Relaxed structures: Ga4C

In Ga4C, a fraction x of the Ga atoms was replaced by Al. Every composition used one cell of 15 atoms with 12 of these sites, and the atoms and the lattice relaxed.

Al4C (R-3m), relaxed in PBE (GPAW):
{"group": "R-3m", "cell": {"a": 7.597, "c": 17.861}, "sites": [["Al", "18h", 0.0603, 0.5301, 0.3027], ["Al", "18h", 0.0956, 0.5478, 0.56], ["C", "3b", 0, 0, 0.5], ["C", "6c", 0, 0, 0.4249]]}
